Relaxed structures from a DFT study of Fe on Mg's site in MgO (Fm-3m)

They can include metastable forms and reference structures, such as a clean host or a free molecule. Learned potentials proposed many of the starting structures, and made any amorphous part.

A periodic cell (FeMg79O80, charge +2, atomic moments summing to 3.9 μB), relaxed in r2SCAN:
160
Lattice="-4.204 8.408 8.408 -8.408 8.408 -4.204 -4.204 -8.408 8.408" pbc="T T T"
O -8.407 8.408 -2.293
O -4.204 4.204 -2.102
Mg -8.409 6.276 -2.075
O -6.319 6.32 -2.117
Fe 0 0 0
O -4.21 2.098 0.001
Mg -2.152 2.111 0
Mg -8.409 4.201 0.004
O -6.314 4.21 -0.004
Mg -4.213 4.207 -0.001
O -8.408 6.33 -0.016
Mg -6.302 6.305 0
O -10.484 8.408 -0.019
Mg -8.408 8.408 0.077
Mg -6.306 0 2.102
O -4.206 0 2.096
Mg -2.152 0 2.111
O -10.523 2.089 2.116
Mg -8.397 2.107 2.098
O -6.306 2.105 2.102
Mg -4.215 2.107 2.106
O -2.089 2.089 2.088
Mg -10.505 4.208 2.102
O -8.411 4.207 2.103
Mg -6.306 4.208 2.102
O -4.201 4.207 2.101
O -10.507 6.306 2.102
Mg -8.408 6.303 2.113
O -6.306 6.313 2.102
Mg -10.512 8.408 2.114
O -8.403 8.408 2.12
Mg -6.306 8.408 2.102
O -10.507 10.51 2.102
Mg -8.408 10.513 2.113
Mg -10.505 12.609 2.102
O -2.102 -4.204 4.204
Mg -6.297 -2.105 4.205
O -4.196 -2.104 4.204
Mg -2.105 -2.104 4.207
O -10.527 0 4.202
Mg -8.357 0 4.203
O -6.293 0 4.202
Mg -4.206 0 4.207
Mg -10.46 2.111 4.204
O -8.402 2.097 4.203
Mg -6.297 2.106 4.205
O -4.196 2.104 4.204
Mg -2.105 2.104 4.207
O -10.53 4.184 4.205
Mg -8.4 4.207 4.205
O -6.298 4.21 4.208
Mg -4.203 4.201 4.2
O -2.102 4.204 4.204
Mg -10.509 6.313 4.206
O -8.407 6.305 4.212
Mg -6.31 6.305 4.204
O -4.204 6.33 4.22
O -10.51 8.408 4.21
Mg -8.417 8.408 4.21
O -6.284 8.408 4.229
Mg -10.509 10.503 4.206
O -8.407 10.511 4.212
O -10.53 12.632 4.205
Mg -6.308 -4.202 6.305
O -4.201 -4.22 6.327
Mg -8.395 -2.106 6.306
O -6.3 -2.106 6.307
Mg -4.201 -2.095 6.304
Mg -10.457 0 6.31
O -8.402 0 6.296
Mg -6.294 0 6.305
O -4.195 0 6.3
Mg -12.613 2.133 6.332
O -10.524 2.088 6.292
Mg -8.395 2.106 6.306
O -6.3 2.106 6.307
Mg -4.201 2.095 6.304
O -12.615 4.188 6.285
Mg -10.508 4.206 6.307
O -8.408 4.204 6.306
Mg -6.308 4.202 6.305
O -4.201 4.22 6.327
Mg -12.615 6.314 6.308
O -10.516 6.302 6.305
Mg -8.421 6.302 6.306
O -6.292 6.32 6.321
Mg -4.203 6.276 6.28
O -12.621 8.408 6.312
Mg -10.522 8.408 6.307
O -8.414 8.408 6.316
Mg -6.359 8.408 6.302
Mg -12.615 10.503 6.308
O -10.516 10.514 6.305
Mg -8.421 10.514 6.306
O -12.615 12.628 6.284
Mg -10.508 12.61 6.307
O -4.204 -6.479 8.408
O -6.286 -4.224 8.407
Mg -4.204 -4.133 8.408
O -8.409 -2.103 8.4
Mg -6.307 -2.095 8.406
O -4.204 -2.092 8.408
O -10.532 0 8.383
Mg -8.399 0 8.402
O -6.306 0 8.402
Mg -4.204 0 8.408
O -12.612 2.078 8.392
Mg -10.506 2.104 8.408
O -8.409 2.103 8.4
Mg -6.307 2.095 8.406
O -4.204 2.092 8.408
Mg -4.204 4.134 8.408
Mg -12.613 4.207 8.412
O -10.518 4.198 8.404
Mg -8.416 4.201 8.407
O -6.286 4.224 8.407
Mg -14.711 6.305 8.405
O -12.62 6.304 8.408
Mg -10.519 6.303 8.407
O -8.414 6.311 8.409
Mg -6.356 6.297 8.408
O -4.204 6.479 8.408
Mg -12.61 8.408 8.405
O -10.523 8.408 8.41
Mg -8.459 8.408 8.409
O -6.289 8.408 8.41
Mg -14.711 10.512 8.406
O -12.62 10.512 8.408
Mg -10.519 10.514 8.407
Mg -6.311 -4.2 10.51
Mg -8.408 -2.105 10.499
O -6.309 -2.102 10.51
O -8.413 0 10.492
Mg -6.303 0 10.498
O -10.51 2.095 10.51
Mg -8.408 2.105 10.499
O -6.309 2.102 10.51
O -12.615 4.201 10.511
Mg -10.51 4.2 10.51
O -8.405 4.201 10.509
Mg -6.311 4.2 10.51
O -14.727 6.319 10.524
Mg -12.601 6.301 10.506
O -10.51 6.303 10.51
Mg -8.419 6.301 10.514
O -6.293 6.319 10.496
Mg -14.663 8.408 10.501
O -12.61 8.408 10.516
Mg -8.408 0 12.535
O -6.332 0 12.631
Mg -10.514 2.104 12.612
O -8.408 2.078 12.628
Mg -12.603 4.201 12.613
O -10.502 4.198 12.616
Mg -8.407 4.207 12.608
Mg -14.664 6.297 12.612
O -12.606 6.311 12.611
O -10.497 2.088 14.729
Mg -8.407 2.133 14.687
O -8.409 0 14.905

A periodic cell (FeMg79O80, charge -1, atomic moments summing to 3 μB), relaxed in r2SCAN:
160
Lattice="-4.204 8.408 8.408 -8.408 8.408 -4.204 -4.204 -8.408 8.408" pbc="T T T"
O -4.204 4.204 -2.102
Mg -8.414 6.329 -2.125
O -6.308 6.307 -2.104
O -8.409 8.407 -1.975
Fe 0 0 0
O -4.217 2.113 -0.002
Mg -2.079 2.08 0.004
Mg -8.411 4.207 -0.001
O -6.307 4.207 -0.001
Mg -4.203 4.202 -0.003
O -8.411 6.295 0.014
Mg -6.313 6.311 -0.005
Mg -8.41 8.408 0.023
Mg -10.506 10.506 -0.004
Mg -6.306 0 2.102
O -4.217 0 2.11
Mg -2.075 0 2.072
O -10.508 2.103 2.101
Mg -8.412 2.098 2.108
O -6.306 2.104 2.102
Mg -4.201 2.098 2.096
O -2.103 2.103 2.103
Mg -10.514 4.201 2.106
O -8.408 4.202 2.103
Mg -6.306 4.204 2.102
O -4.204 4.202 2.101
O -10.511 6.308 2.104
Mg -8.408 6.301 2.104
O -6.306 6.304 2.102
Mg -10.514 8.408 2.102
O -8.411 8.408 2.106
Mg -6.306 8.408 2.102
O -10.511 10.509 2.104
Mg -8.408 10.515 2.104
Mg -10.515 12.615 2.105
O -2.102 -4.204 4.204
Mg -6.304 -2.107 4.204
O -4.205 -2.102 4.201
Mg -2.099 -2.098 4.2
O -10.384 -0.001 4.206
Mg -8.386 0 4.206
O -6.302 0 4.207
Mg -4.2 0 4.197
O -2.114 0 4.216
Mg -10.535 2.077 4.204
O -8.395 2.112 4.206
Mg -6.304 2.107 4.204
O -4.204 2.102 4.201
O -10.5 4.218 4.204
Mg -8.409 4.201 4.206
O -6.305 4.206 4.204
Mg -4.202 4.207 4.205
O -2.102 4.204 4.204
Mg -10.505 6.307 4.205
O -8.405 6.306 4.204
Mg -6.299 6.309 4.208
O -4.202 6.296 4.19
O -10.511 8.408 4.201
Mg -8.402 8.408 4.207
O -6.314 8.408 4.19
Mg -10.505 10.509 4.205
O -8.404 10.51 4.204
O -10.499 12.599 4.204
Mg -6.301 -4.208 6.311
O -4.203 -4.19 6.295
Mg -8.412 -2.098 6.302
O -6.304 -2.1 6.306
Mg -4.203 -2.101 6.301
Mg -10.536 0.004 6.283
O -8.396 0 6.319
Mg -6.306 0 6.31
O -4.207 0 6.308
Mg -12.613 2.075 6.279
O -10.51 2.104 6.307
Mg -8.411 2.099 6.302
O -6.304 2.101 6.306
Mg -4.203 2.101 6.301
O -12.612 4.218 6.316
Mg -10.514 4.2 6.302
O -8.408 4.204 6.306
Mg -6.302 4.208 6.31
O -4.204 4.191 6.296
Mg -12.613 6.307 6.311
O -10.512 6.308 6.305
Mg -8.405 6.309 6.31
O -6.306 6.304 6.305
Mg -4.203 6.333 6.332
O -12.609 8.408 6.304
Mg -10.51 8.408 6.302
O -8.419 8.408 6.293
Mg -6.28 8.404 6.329
Mg -12.613 10.51 6.311
O -10.512 10.509 6.305
Mg -8.404 10.506 6.31
O -12.613 12.599 6.316
Mg -10.515 12.616 6.301
O -4.205 -6.182 8.407
O -6.317 -4.19 8.408
Mg -4.204 -4.181 8.408
O -8.412 -2.102 8.408
Mg -6.311 -2.101 8.407
O -4.204 -2.095 8.408
O -10.502 0 8.422
Mg -8.414 0 8.405
O -6.305 0 8.411
Mg -4.204 0 8.408
O -12.614 2.112 8.422
Mg -10.517 2.099 8.404
O -8.411 2.102 8.408
Mg -6.311 2.101 8.407
O -4.204 2.095 8.408
Mg -12.614 4.201 8.406
O -10.511 4.202 8.408
Mg -8.407 4.207 8.405
O -6.316 4.191 8.407
Mg -4.204 4.181 8.408
O -4.203 6.182 8.409
O -12.612 6.306 8.411
Mg -10.512 6.302 8.408
O -8.421 6.296 8.406
Mg -6.281 6.332 8.408
O -14.702 8.408 8.396
Mg -12.616 8.408 8.414
O -10.514 8.409 8.405
Mg -8.43 8.408 8.406
O -6.432 8.409 8.406
O -12.611 10.51 8.411
Mg -10.512 10.515 8.408
Mg -6.301 -4.207 10.506
Mg -8.408 -2.107 10.507
O -6.305 -2.101 10.508
O -8.405 0 10.506
Mg -6.302 0 10.51
O -10.51 2.104 10.51
Mg -8.408 2.107 10.508
O -6.305 2.101 10.508
O -12.612 4.206 10.511
Mg -10.51 4.204 10.51
O -8.408 4.206 10.509
Mg -6.302 4.207 10.506
O -14.713 6.305 10.508
Mg -12.615 6.31 10.516
O -10.51 6.304 10.51
Mg -8.404 6.31 10.503
O -6.308 6.305 10.51
Mg -14.741 8.408 10.54
O -12.599 8.408 10.501
Mg -6.31 -2.098 12.615
Mg -8.405 0 12.589
Mg -10.503 2.097 12.617
O -8.405 2.113 12.598
Mg -6.309 2.098 12.615
Mg -12.613 4.206 12.614
O -10.509 4.201 12.612
Mg -8.406 4.202 12.613
Mg -14.737 6.328 12.607
O -12.599 6.295 12.614
O -8.407 0.001 14.587
O -10.508 2.101 14.716
Mg -8.402 2.079 14.737

A periodic cell (FeMg79O80, charge +1, atomic moments summing to 4.8 μB), relaxed in r2SCAN:
160
Lattice="-4.204 8.408 8.408 -8.408 8.408 -4.204 -4.204 -8.408 8.408" pbc="T T T"
O -4.204 4.204 -2.102
Mg -8.408 6.287 -2.083
O -6.313 6.313 -2.109
O -8.407 8.408 -2.147
Fe 0 0 0
O -4.2 2.095 0
Mg -2.121 2.121 0
Mg -8.408 4.201 0.003
O -6.307 4.204 -0.002
Mg -4.207 4.207 0
O -8.407 6.313 -0.004
Mg -6.303 6.304 0.003
O -10.501 8.408 -0.004
Mg -8.408 8.408 0.027
Mg -6.306 0 2.102
O -4.198 0 2.095
Mg -2.12 0 2.122
O -10.517 2.095 2.109
Mg -8.405 2.104 2.099
O -6.306 2.101 2.102
Mg -4.207 2.104 2.104
O -2.095 2.095 2.095
Mg -10.508 4.208 2.101
O -8.41 4.204 2.103
Mg -6.306 4.204 2.102
O -4.202 4.204 2.101
O -10.509 6.306 2.103
Mg -8.408 6.305 2.106
O -6.306 6.307 2.102
Mg -10.511 8.408 2.107
O -8.406 8.408 2.107
Mg -6.306 8.408 2.102
O -10.509 10.51 2.103
Mg -8.408 10.511 2.106
Mg -10.508 12.608 2.101
O -2.102 -4.204 4.204
Mg -6.302 -2.103 4.204
O -4.2 -2.102 4.203
Mg -2.103 -2.104 4.208
O -10.555 0 4.203
Mg -8.381 0 4.204
O -6.301 0 4.202
Mg -4.205 0 4.208
Mg -10.491 2.121 4.204
O -8.412 2.095 4.203
Mg -6.302 2.103 4.204
O -4.2 2.101 4.203
Mg -2.103 2.104 4.208
O -10.517 4.199 4.205
Mg -8.405 4.207 4.204
O -6.305 4.205 4.205
Mg -4.204 4.201 4.201
O -2.102 4.204 4.204
Mg -10.51 6.31 4.205
O -8.407 6.307 4.208
Mg -6.309 6.304 4.201
O -4.205 6.313 4.208
O -10.509 8.408 4.207
Mg -8.412 8.408 4.204
O -6.299 8.408 4.21
Mg -10.51 10.506 4.205
O -8.407 10.51 4.208
O -10.517 12.617 4.205
Mg -6.307 -4.2 6.304
O -4.203 -4.209 6.313
Mg -8.404 -2.104 6.307
O -6.305 -2.102 6.305
Mg -4.203 -2.098 6.306
Mg -10.49 0 6.324
O -8.412 0 6.297
Mg -6.301 0 6.307
O -4.2 0 6.305
Mg -12.612 2.121 6.325
O -10.517 2.096 6.299
Mg -8.404 2.104 6.307
O -6.305 2.102 6.305
Mg -4.203 2.098 6.306
O -12.613 4.199 6.299
Mg -10.509 4.208 6.308
O -8.408 4.204 6.306
Mg -6.307 4.2 6.304
O -4.203 4.209 6.313
Mg -12.613 6.31 6.306
O -10.511 6.306 6.307
Mg -8.412 6.304 6.305
O -6.299 6.313 6.313
Mg -4.204 6.287 6.287
O -12.615 8.408 6.307
Mg -10.515 8.408 6.305
O -8.404 8.408 6.315
Mg -6.326 8.408 6.288
Mg -12.613 10.506 6.306
O -10.511 10.51 6.307
Mg -8.412 10.512 6.305
O -12.613 12.617 6.299
Mg -10.509 12.608 6.308
O -4.204 -6.352 8.408
O -6.299 -4.209 8.407
Mg -4.204 -4.176 8.408
O -8.409 -2.102 8.404
Mg -6.306 -2.098 8.407
O -4.204 -2.099 8.408
O -10.517 0 8.402
Mg -8.404 0 8.408
O -6.307 0 8.405
Mg -4.204 0 8.408
O -12.611 2.095 8.404
Mg -10.508 2.105 8.411
O -8.409 2.102 8.404
Mg -6.306 2.098 8.407
O -4.204 2.099 8.408
Mg -12.612 4.207 8.411
O -10.511 4.204 8.406
Mg -8.411 4.201 8.408
O -6.299 4.209 8.407
Mg -4.204 4.176 8.408
O -12.616 6.307 8.409
Mg -10.514 6.305 8.408
O -8.404 6.313 8.409
Mg -6.325 6.287 8.408
O -4.204 6.352 8.408
Mg -12.612 8.408 8.404
O -10.515 8.408 8.41
Mg -8.435 8.408 8.408
O -6.261 8.408 8.409
O -12.616 10.51 8.409
Mg -10.514 10.511 8.408
Mg -6.308 -4.2 10.511
Mg -8.408 -2.103 10.506
O -6.307 -2.102 10.509
O -8.41 0 10.505
Mg -6.305 0 10.505
O -10.51 2.101 10.51
Mg -8.408 2.103 10.506
O -6.307 2.102 10.509
O -12.614 4.205 10.511
Mg -10.51 4.204 10.51
O -8.406 4.205 10.509
Mg -6.308 4.2 10.511
O -14.721 6.313 10.517
Mg -12.609 6.304 10.507
O -10.51 6.307 10.51
Mg -8.411 6.304 10.512
O -6.299 6.313 10.503
Mg -14.696 8.408 10.49
O -12.618 8.408 10.517
Mg -6.305 -2.104 12.608
Mg -8.408 0 12.585
O -6.315 0 12.616
Mg -10.513 2.104 12.609
O -8.409 2.095 12.616
Mg -6.305 2.104 12.608
Mg -12.609 4.201 12.612
O -10.509 4.204 12.614
Mg -8.408 4.207 12.609
Mg -14.695 6.287 12.612
O -12.616 6.313 12.611
O -10.503 2.095 14.721
Mg -8.408 2.121 14.695
O -8.409 0 14.759

A periodic cell (FeMg38O39, charge +3, net moment 3 μB), relaxed in HSE06:
78
Lattice="-6.306 4.204 6.306 -6.306 -6.306 4.204 6.306 4.204 6.306" pbc="T T T"
O 0.002 -0.003 1.871
O -2.091 -2.09 2.083
Mg -2.139 -0.001 2.134
Mg -4.165 -4.17 4.198
O -4.223 -2.112 4.202
Mg -2.106 -2.103 4.192
Mg -4.198 0.007 4.201
O -2.08 -0.004 4.19
O -4.215 2.115 4.214
Mg -2.101 2.098 4.202
O 0.002 2.071 4.193
Mg 2.104 2.098 4.202
Mg 0 0.004 4.296
Mg -6.305 -4.181 6.339
O -4.216 -4.221 6.287
O -6.304 -2.141 6.277
Mg -4.196 -2.112 6.3
O -2.078 -2.102 6.311
Mg -6.306 -0.098 6.309
O -4.226 0.007 6.3
Mg -2.109 -0.003 6.309
O 0 -0.025 6.339
Mg -4.164 2.064 6.303
O -2.11 2.12 6.307
Mg 0.002 2.098 6.31
O 2.113 2.119 6.307
O -6.305 2.326 6.301
O -4.429 4.202 6.302
Mg 2.014 4.202 6.302
O -8.418 -2.109 8.423
Mg -6.306 -2.114 8.401
O -4.195 -2.109 8.423
Mg -2.141 -2.105 8.367
Mg -8.405 -0.005 8.402
O -6.302 0.004 8.374
Mg -4.2 -0.004 8.402
O -2.086 -0.016 8.418
Mg 0.003 0.036 8.379
Mg -6.307 2.062 8.428
O -4.218 2.114 8.389
Mg -2.104 2.103 8.405
O -0.001 2.094 8.433
Mg 2.101 2.103 8.406
Mg -4.163 4.203 8.44
O -2.109 4.208 8.384
Mg 0.002 4.212 8.406
O 2.113 4.208 8.384
Mg -8.318 -2.104 10.505
O -6.305 -2.104 10.506
O -1.874 -2.104 10.505
O 0 -0.228 10.507
O -8.417 -0.021 10.5
Mg -6.306 0.001 10.497
O -4.195 -0.022 10.501
Mg -2.141 0.034 10.504
O -6.303 2.124 10.469
Mg -4.195 2.101 10.498
O -2.078 2.092 10.508
Mg 0.002 2.196 10.498
O -4.226 4.2 10.496
Mg -2.108 4.21 10.507
O 0 4.239 10.53
O -2.088 6.319 10.52
Mg 0.002 6.28 10.468
Mg -6.304 2.094 12.512
Mg -8.408 0 12.605
O -6.305 0.028 12.614
Mg -4.203 0 12.606
O -2.089 -0.017 12.593
O -4.224 2.102 12.617
Mg -2.106 2.092 12.606
Mg -4.198 4.201 12.615
O -2.081 4.211 12.605
Mg -2.139 6.268 12.608
Mg -4.165 2.099 14.673
O -4.213 4.188 14.724
O -6.306 2.102 14.936
Fe -6.305 2.1 16.812

A periodic cell (FeMg38O39, charge +2, net moment 4 μB), relaxed in HSE06:
78
Lattice="-6.306 4.204 6.306 -6.306 -6.306 4.204 6.306 4.204 6.306" pbc="T T T"
O 0.001 -0.001 1.882
O -2.094 -2.093 2.086
Mg -2.155 -0.001 2.1
Mg -4.151 -4.201 4.2
O -4.221 -2.118 4.203
Mg -2.106 -2.101 4.19
Mg -4.199 0.005 4.203
O -2.081 -0.005 4.184
O -4.209 2.111 4.21
Mg -2.095 2.096 4.195
O 0.001 2.068 4.184
Mg 2.097 2.096 4.196
Mg 0.002 0.002 4.271
Mg -6.305 -4.183 6.323
O -4.209 -4.217 6.291
O -6.306 -2.13 6.277
Mg -4.2 -2.111 6.298
O -2.082 -2.1 6.317
Mg -6.304 -0.067 6.304
O -4.219 0.012 6.298
Mg -2.104 -0.005 6.311
O 0.002 -0.029 6.33
Mg -4.152 2.096 6.302
O -2.089 2.097 6.303
Mg 0.001 2.102 6.308
O 2.09 2.098 6.303
O -6.305 2.296 6.302
Mg -2.061 4.202 6.302
O -8.394 -2.106 8.401
Mg -6.304 -2.109 8.404
O -4.214 -2.106 8.401
Mg -2.154 -2.104 8.401
Mg -8.403 0.002 8.4
O -6.307 0.013 8.372
Mg -4.21 0.002 8.4
O -2.097 -0.013 8.415
Mg 0 0.023 8.385
Mg -6.303 2.075 8.422
O -4.207 2.111 8.392
Mg -2.094 2.097 8.407
O 0.003 2.085 8.435
Mg 2.099 2.097 8.407
Mg -4.15 4.203 8.406
O -2.089 4.204 8.406
Mg 0 4.207 8.403
O 2.091 4.204 8.405
O -10.523 -2.104 10.505
O -6.305 -2.104 10.506
Mg -4.243 -2.104 10.505
O -2.087 -2.104 10.506
O 0.002 -0.198 10.505
O -8.394 0.001 10.504
Mg -6.304 -0.004 10.499
O -4.215 0.001 10.504
Mg -2.152 0.003 10.505
O -6.306 2.127 10.477
Mg -4.2 2.103 10.496
O -2.085 2.086 10.509
Mg 0 2.165 10.503
O -4.222 4.199 10.49
Mg -2.104 4.21 10.509
O 0.002 4.229 10.531
O -2.096 6.315 10.516
Mg 0.001 6.281 10.484
Mg -6.305 2.097 12.536
Mg -8.401 0.002 12.611
O -6.305 0.03 12.624
Mg -4.209 0.003 12.612
O -2.096 -0.013 12.597
O -4.223 2.104 12.623
Mg -2.105 2.093 12.604
Mg -4.198 4.199 12.617
O -2.083 4.216 12.604
Mg -2.153 6.3 12.608
Mg -4.149 2.1 14.707
O -4.21 4.191 14.721
O -6.304 2.099 14.925
Fe -6.305 2.1 16.812

A periodic cell (FeMg38O39, charge +1, net moment 5 μB), relaxed in HSE06:
78
Lattice="-6.306 4.204 6.306 -6.306 -6.306 4.204 6.306 4.204 6.306" pbc="T T T"
O 0.001 -0.002 2.043
O -2.098 -2.099 2.094
Mg -2.119 -0.001 2.115
Mg -4.184 -4.188 4.199
O -4.208 -2.107 4.2
Mg -2.101 -2.103 4.2
Mg -4.203 -0.002 4.2
O -2.096 -0.002 4.196
Mg 0.001 -0.001 4.22
O -4.207 2.104 4.204
Mg -2.1 2.1 4.2
O 0.001 2.092 4.197
Mg 2.102 2.1 4.2
Mg -6.305 -4.19 6.32
O -4.207 -4.21 6.297
O -6.305 -2.112 6.296
Mg -4.203 -2.104 6.301
O -2.095 -2.104 6.305
Mg -6.305 -0.022 6.303
O -4.209 0.001 6.301
Mg -2.102 -0.002 6.301
O 0.001 -0.008 6.31
Mg -4.184 2.082 6.302
O -2.104 2.106 6.303
Mg 0.001 2.102 6.302
O 2.106 2.105 6.303
O -6.305 2.154 6.301
O -8.41 -2.105 8.409
Mg -6.305 -2.104 8.405
O -4.2 -2.105 8.409
Mg -2.12 -2.104 8.386
Mg -8.406 -0.002 8.403
O -6.304 0.001 8.395
Mg -4.203 -0.002 8.403
O -2.097 -0.007 8.408
Mg 0.002 0.016 8.387
Mg -6.306 2.082 8.42
O -4.207 2.105 8.4
Mg -2.101 2.101 8.404
O 0 2.097 8.412
Mg 2.102 2.101 8.404
Mg -4.184 4.203 8.421
O -2.104 4.203 8.398
Mg 0.001 4.202 8.402
O 2.106 4.203 8.398
O -10.563 -2.104 10.506
Mg -8.386 -2.104 10.506
O -6.305 -2.104 10.506
Mg -4.224 -2.104 10.506
O -2.047 -2.104 10.506
O 0.001 -0.056 10.506
O -8.41 -0.007 10.504
Mg -6.305 -0.003 10.505
O -4.2 -0.007 10.504
Mg -2.12 0.016 10.505
O -6.304 2.106 10.497
Mg -4.202 2.101 10.506
O -2.095 2.097 10.506
Mg 0.002 2.121 10.505
O -4.209 4.202 10.502
Mg -2.102 4.202 10.506
O 0.001 4.21 10.511
O -2.097 6.308 10.51
Mg 0.001 6.288 10.487
Mg -8.406 -0.002 12.607
O -6.305 0.006 12.611
Mg -4.203 -0.002 12.607
O -2.097 -0.006 12.603
Mg -6.305 2.099 12.587
O -4.209 2.1 12.611
Mg -2.101 2.1 12.607
Mg -4.203 4.202 12.607
O -2.096 4.205 12.607
Mg -2.119 6.287 12.608
Mg -4.184 2.1 14.692
O -4.206 4.198 14.713
O -6.305 2.1 14.764
Fe -6.305 2.1 16.812

A periodic cell (FeMg38O39, net moment 4 μB), relaxed in HSE06:
78
Lattice="-6.306 4.204 6.306 -6.306 -6.306 4.204 6.306 4.204 6.306" pbc="T T T"
O -2.1 -2.101 2.093
Mg -2.111 -0.001 2.096
O 0.003 -0.008 2.096
Mg -4.207 -4.206 4.202
O -4.192 -2.097 4.198
Mg -2.096 -2.104 4.197
Mg -4.203 0 4.202
O -2.102 -0.003 4.198
Mg 0.001 -0.002 4.206
O -4.203 2.101 4.198
Mg -2.1 2.098 4.203
O 0.001 2.099 4.196
Mg 2.102 2.098 4.202
Mg -6.304 -4.201 6.298
O -4.203 -4.208 6.303
O -6.306 -2.106 6.304
Mg -4.203 -2.106 6.298
O -2.102 -2.102 6.301
Mg -6.305 -0.018 6.305
O -4.196 -0.008 6.302
Mg -2.099 -0.001 6.303
O 0.001 -0.003 6.306
O -6.306 2.047 6.302
Mg -4.206 2.102 6.299
O -2.097 2.096 6.304
Mg 0 2.097 6.299
O 2.098 2.096 6.303
O -8.405 -2.107 8.399
Mg -6.308 -2.105 8.402
O -4.211 -2.108 8.399
Mg -2.115 -2.105 8.403
Mg -8.403 -0.004 8.404
O -6.303 -0.009 8.41
Mg -4.203 -0.004 8.403
O -2.097 -0.004 8.408
Mg 0.003 0.014 8.405
Mg -6.307 2.084 8.402
O -4.207 2.102 8.399
Mg -2.101 2.103 8.404
O 0 2.107 8.396
Mg 2.1 2.102 8.403
Mg -4.19 4.203 8.405
O -2.095 4.207 8.408
Mg 0.002 4.203 8.405
O 2.1 4.205 8.408
O -10.459 -2.103 10.507
Mg -8.395 -2.104 10.506
O -6.304 -2.104 10.505
Mg -4.214 -2.104 10.505
O -2.15 -2.105 10.505
O -8.405 0.002 10.504
Mg -6.307 0.001 10.507
O -4.21 0.003 10.504
Mg -2.1 -0.004 10.508
O -0.001 0.052 10.505
O -6.301 2.101 10.502
Mg -4.201 2.1 10.504
O -2.105 2.106 10.505
Mg 0.004 2.116 10.501
O -4.204 4.202 10.507
Mg -2.102 4.203 10.509
O 0 4.204 10.503
O -2.1 6.305 10.504
Mg 0.001 6.299 10.509
Mg -8.405 0.001 12.605
O -6.303 -0.002 12.61
Mg -4.202 0 12.605
O -2.099 -0.003 12.61
Mg -6.307 2.1 12.601
O -4.205 2.101 12.609
Mg -2.103 2.098 12.605
Mg -4.205 4.203 12.611
O -2.109 4.195 12.608
Mg -2.099 6.305 12.605
O -6.307 2.106 14.711
Mg -4.194 2.099 14.711
O -4.203 4.199 14.715
Fe -6.305 2.1 16.812

A periodic cell (FeMg38O39, charge -1, net moment 3 μB), relaxed in HSE06:
78
Lattice="-6.306 4.204 6.306 -6.306 -6.306 4.204 6.306 4.204 6.306" pbc="T T T"
O -2.099 -2.102 2.098
Mg -2.084 -0.006 2.076
O -0.001 0.001 2.213
Mg -4.228 -4.232 4.198
O -4.196 -2.098 4.196
Mg -2.106 -2.102 4.197
Mg -4.203 0.003 4.203
O -2.114 0.002 4.209
Mg 0 0.004 4.218
O -4.204 2.106 4.2
Mg -2.098 2.101 4.203
O 0.004 2.113 4.209
Mg 2.106 2.1 4.203
Mg -6.302 -4.225 6.278
O -4.205 -4.209 6.303
O -6.304 -2.098 6.306
Mg -4.2 -2.109 6.299
O -2.111 -2.107 6.293
Mg -6.303 -0.024 6.306
O -4.193 -0.009 6.306
Mg -2.102 -0.006 6.305
O 0.003 0.004 6.295
O -6.303 1.975 6.301
Mg -4.223 2.12 6.308
O -2.095 2.09 6.305
Mg 0.001 2.094 6.307
O 2.097 2.092 6.305
O -4.076 4.199 6.299
Mg -2.078 4.201 6.302
O -8.396 -2.106 8.392
Mg -6.305 -2.109 8.397
O -4.214 -2.107 8.393
Mg -2.079 -2.104 8.431
Mg -8.406 -0.003 8.403
O -6.307 -0.012 8.415
Mg -4.207 -0.005 8.404
O -2.103 -0.003 8.402
Mg -0.001 -0.028 8.431
Mg -6.303 2.126 8.376
O -4.201 2.101 8.405
Mg -2.097 2.104 8.403
O 0.003 2.11 8.392
Mg 2.102 2.101 8.404
Mg -4.225 4.203 8.376
O -2.089 4.205 8.414
Mg 0.001 4.208 8.41
O 2.092 4.204 8.415
O -6.305 -2.104 10.506
Mg -4.226 -2.103 10.506
O -2.228 -2.101 10.508
O -8.401 0.006 10.502
Mg -6.305 0.004 10.5
O -4.21 0.009 10.502
Mg -2.081 -0.022 10.499
O -0.001 0.123 10.506
O -6.306 2.094 10.512
Mg -4.201 2.104 10.502
O -2.111 2.108 10.501
Mg 0 2.122 10.501
O -4.193 4.205 10.514
Mg -2.104 4.207 10.508
O -0.001 4.197 10.501
O -2.099 6.307 10.505
Mg -0.002 6.324 10.529
Mg -8.409 -0.002 12.604
O -6.308 -0.014 12.598
Mg -4.205 -0.003 12.604
O -2.1 -0.007 12.607
Mg -6.304 2.094 12.589
O -4.19 2.097 12.598
Mg -2.101 2.095 12.604
Mg -4.198 4.2 12.611
O -2.108 4.196 12.611
Mg -2.076 6.33 12.609
O -6.303 2.097 14.594
Mg -4.22 2.104 14.731
O -4.205 4.2 14.709
Fe -6.305 2.1 16.812
